Au3AsS4 (Pmn21)

Au3AsS4 was modelled from Ag3AsS4 (Pmn21) by replacing Ag by Au.

VASP relaxed the cell in r2SCAN, with PBE PAW potentials (S, As, Au), a 450 eV cutoff, Gaussian smearing of 0.02 eV. A copy was also relaxed with the hybrid HSE06 (VASP), PBEsol (VASP) and the machine-learned potential PET-MAD-S 1.6.

Computing times, on virtual CPUs of a shared Intel Xeon server
Method | k-points | One run
r2SCAN (VASP) | 3×4×4 | not given
r2SCAN (GPAW) | 3×4×4 | 15 min on 8 CPUs
PBEsol (VASP) | 3×4×4 | not given
TPSS (VASP) | 3×4×4 | not given
TASK (VASP) | 3×4×4 | not given
HSE06 (VASP) | 2×3×3 | not given
PBE0 (VASP) | 2×2×2 | not given
PET-MAD-S 1.6 | n/a | under 1 s on 1 CPU
One run is the wall time to compute the 16-atom cell from scratch, at fixed geometry with those k-points, plus any analysis of its bands, orbitals and charges, which differs between methods. Semilocal runs correct the energies, forces and stresses of HSE06 (VASP) for a coarse k-mesh, and a single run's time leaves them out.

An atom moved by 1.3 Å as the cell relaxed, so its bonds may not be those that it was built with. The cell's proportions changed by 30% as it relaxed. The formation energy's elemental references include the S8 molecule. The HSE06 k-mesh is coarse, which can put its gap about 0.05 eV off.

Orthorhombic, Pmn21 (No. 31), with a = 7.547 Å, b = 8.839 Å, c = 6.120 Å
S 2a (0, 0.822, 0.321), 2a (0, 0.248, 0.906), 4b (0.197, 0.362, 0.418)
As 2a (0, 0.185, 0.545)
Au 2a (0, 0.700, 0.971), 4b (0.298, 0.272, 0.075)

As has 3 S at 2.28 to 2.30 Å.

Method | Band gap (eV) | Formation energy (eV/atom) | Volume per atom (Å³)
r2SCAN | 0.27 | −0.006 | 25.52
HSE06 | 0.54 | 0.043 | 28.46
PBEsol | 0.20 | 0.028 | 23.85
PET-MAD-S 1.6 | n/a | −0.027 | 24.80

The r2SCAN gap is so narrow that the bands may be crossed or inverted.

At 0 K, PET-MAD-S 1.6 finds almost no stiffness against one strain.